Crystal record: SbAsNb2O8 (Pm)

This crystal was derived from BiNbO4 (Pmn21; itself made from TiO2 by substitution) by replacing Bi by As, then replacing 50% of the As by Sb in an ordered pattern.

The geometry is from PBE+D3(BJ) (VASP, 520 eV cutoff) under symmetry constraints. Single-point runs followed with the hybrid HSE06@PBE (GPAW). Values from the machine-learned potential MACE-MPA-0+D3(BJ) follow a separate relaxation.

Computing times, on virtual CPUs of a shared server
Method | k-points | One run
PBE+D3(BJ) (VASP) | 7×4×4 | not given
HSE06@PBE (GPAW) | 4×2×2 | 3.7 min on 4 CPUs
MACE-MPA-0+D3(BJ) | n/a | under 1 s on 1 CPU
One run is the wall time to compute the 12-atom cell from scratch, at fixed geometry with those k-points, plus any analysis of its bands, orbitals and charges, which differs between methods.

In PBE+D3(BJ), the valence edge lies off the points of symmetry and was only roughly located, which at times puts the hole mass 10% or more off.

The crystal is monoclinic (Pm). Its primitive cell in POSCAR format:
SbAsNb2O8
1.0
0 3.936 0
0.0175 0 7.3908
6.239 0 0.0151
O Nb Sb As
8 2 1 1
Direct
0 0.2322 0.0983
0.5 0.9372 0.1811
0 0.6568 0.8897
0.5 0.3259 0.8914
0 0.7126 0.3593
0.5 0.2986 0.4248
0 0.0449 0.7218
0.5 0.7673 0.5733
0.5 0.1933 0.1708
0 0.8023 0.6603
0 0.3245 0.7581
0.5 0.7044 0.2712

Nb has 5 O at 1.77 to 2.06 Å; Sb has 4 O at 2.08 to 2.23 Å; As has 4 O at 1.81 to 2.04 Å.

At 0 K, MACE-MPA-0+D3(BJ) finds it unstable, with imaginary vibration at the zone centre (down to 155i cm⁻¹).

Property | Method and value
Band gap (eV) | PBE+D3(BJ) gives 2.39, HSE06@PBE gives 3.78
Formation energy (eV/atom) | PBE+D3(BJ) gives −2.014, MACE-MPA-0+D3(BJ) gives −2.084
Volume per atom (Å³) | PBE+D3(BJ) gives 15.12, MACE-MPA-0+D3(BJ) gives 15.53
Harmonic-mean electron mass (m_e) | PBE+D3(BJ) gives 1.723
Harmonic-mean hole mass (m_e) | PBE+D3(BJ) gives 1.83

In PBE+D3(BJ) the gap is nearly direct; the conduction edge is mainly Nb d.